LiInF3 (P-1)

The starting structure is a calculated one from the Alexandria database (agm003717942).

Method
PBEsol: plane-wave DFT (our DFT code), gave the structure
HSE06: hybrid DFT (VASP), at the PBEsol geometry
HISS+SOC: hybrid DFT (our DFT code), at the PBEsol geometry
r2SCAN: meta-GGA DFT (VASP), at the PBEsol geometry

Computing times, on virtual CPUs of a shared AMD EPYC server
Method | k-points | One run
PBEsol (our DFT code) | 6×6×4 | 35 s on 1 CPU
r2SCAN (VASP) | 6×6×4 | not given
HSE06 (VASP) | 4×3×2 | not given
HSE06 (our DFT code) | 4×4×3 | 63 s on 1 CPU
HISS+SOC (our DFT code) | 4×4×3 | 3 min on 4 CPUs
One run is the wall time to compute the 10-atom cell from scratch, at fixed geometry with those k-points, plus any analysis of its bands, orbitals and charges, which differs between methods. Semilocal runs correct the energies, forces and stresses of HSE06 (our DFT code) and HISS+SOC (our DFT code) for a coarse k-mesh, and a single run's time leaves them out.

HISS is a doubly range-separated hybrid on PBE, with exact exchange only at middle range.

Structure
The crystal is triclinic (P-1). Its primitive cell in extended XYZ format, in Å:
10
Lattice="4.991 -0.1256 0.0056 -2.363 4.839 0.0351 -0.0065 -0.3233 6.5848" pbc="T T T"
Li -0.555 1.223 0.03
Li 3.177 3.167 6.596
F 0.698 0.01 5.547
F 1.923 4.38 1.078
F -0.326 2.859 0.903
F 2.948 1.531 5.722
F 0.156 1.689 3.45
F 2.465 2.701 3.176
In 1.977 0.77 4.047
In 0.645 3.62 2.579

Li has 4 F at 1.86 to 1.89 Å; In has 4 F at 2.08 to 2.17 Å.

Stability
At 0 K, PBEsol finds no imaginary vibration at the zone centre.

Properties
Band gap (eV): PBEsol gives 3.48, HSE06 gives 4.83, HISS+SOC gives 5.43, r2SCAN gives 4.07
Formation energy (eV/atom): PBEsol gives −2.495
Volume per atom (Å³): PBEsol gives 15.71
Bulk modulus (GPa): PBEsol gives 27
Harmonic-mean electron mass (m_e): PBEsol gives 0.860, HISS+SOC gives 0.821, r2SCAN gives 0.840
Harmonic-mean hole mass (m_e): PBEsol gives 1.42, HISS+SOC gives 1.51, r2SCAN gives 1.48

In PBEsol the gap is indirect; the valence edge is mainly F p, In p and In s. The machine-learned potential PET-MAD-S 1.6 has no result, as it relaxes the parent to another structure.